Cubic Mn3Si from first principles

Mn3Si was modelled from Mo3Si (Pm-3n) by replacing Mo by Mn.

Structure relaxed by r2SCAN in our DFT code. Relaxed separately: the hybrid HSE06 (our DFT code) and PBEsol (our DFT code).

Computing times, on virtual CPUs of a shared AMD EPYC server
Method | k-points | One run
r2SCAN (our DFT code) | 8×8×8 | 43 s on 1 CPU
r2SCAN (VASP) | 8×8×8 | not given
PBEsol (our DFT code) | 8×8×8 | 29 s on 1 CPU
r2SCAN+SOC (VASP) | 8×8×8 | not given
LAK (VASP) | 8×8×8 | not given
OFR2 (VASP) | 8×8×8 | not given
HSE06 (our DFT code) | 7×7×7 | 36 s on 12 CPUs
HISS (our DFT code) | 7×7×7 | 51 s on 12 CPUs
PBEsol+DMFT (w2dynamics) | 14×14×14 | not given
One run is the wall time to compute the 8-atom cell from scratch, at fixed geometry with those k-points, plus any analysis of its bands, orbitals and charges, which differs between methods. DMFT's k-points and times are for primitive cells, which can have fewer atoms, and one run covers its bands and all the iterations of its loop.

r2SCAN tends to overstate a metal's moments. The formation energy's elemental references include antiferromagnetic fcc Mn. HSE06 tends to make a metal's bands too wide and its moments too large, so a GGA is often nearer to measurement. The density of states is a broadened average over interpolated bands, and can be 20% or more from the value at the Fermi level itself. Bulk Mn3Si was computed with parallel spins. At its relaxed geometry under PBEsol, the lower of two antiparallel starts ends within 15 meV per magnetic atom, so the true order is left open. That test may not hold for r2SCAN, which finds much larger moments. A review of the runs doubts the volume per atom, density of states, spin moment per atom and formation energy from r2SCAN (our DFT code) and r2SCAN+SOC (VASP), as the run may have ended in a false, metastable or unconverged electronic or spin state.

The crystal is cubic (Pm-3n). Its primitive cell in extended XYZ format, in Å:
8
Lattice="4.4927 0 0 0 4.4927 0 0 0 4.4927" pbc="T T T"
Si 0 0 0
Si 2.246 2.246 2.246
Mn 1.123 0 2.246
Mn 3.37 0 2.246
Mn 2.246 3.37 0
Mn 2.246 1.123 0
Mn 0 2.246 3.37
Mn 0 2.246 1.123

At 0 K, PBEsol finds no imaginary vibration at the zone centre.

Property | r2SCAN | HSE06 | PBEsol
Formation energy (eV/atom) | −0.051 | n/a | −0.338
Spin moment per atom (μB) | 1.25 | 3.00 | 0.39
Volume per atom (Å³) | 11.34 | n/a | 10.61
Bulk modulus (GPa) | n/a | n/a | 271
Density of states at E_F (states/eV per atom) | 0.72 | 0.40 | 1.39
Shear modulus (GPa) | n/a | n/a | 115

It has no band gap in r2SCAN, and the states at the Fermi level are mainly Mn d. It has none in HSE06 or HISS either. With 10×10×10 k-points in place of 8×8×8, r2SCAN gives a density of states at E_F of 0.79 states/eV per atom. The machine-learned potential MACE-MPA-0 disagrees on the bulk modulus, giving 158 GPa. Dynamical mean-field theory (PBEsol+DMFT in w2dynamics; U = 6 eV and J = 0.76 eV on Mn d) describes the paramagnet at 600 K. Such results depend on U and J. The paramagnet is a metal whose quasiparticles are damped, so its mass enhancement is rough. It has a mass enhancement of 2.3 and unscreened d moments of up to 1.1 μB.

A sample of this composition has been made, with a cell that fits Fm-3m (Pfleiderer et al., 2002).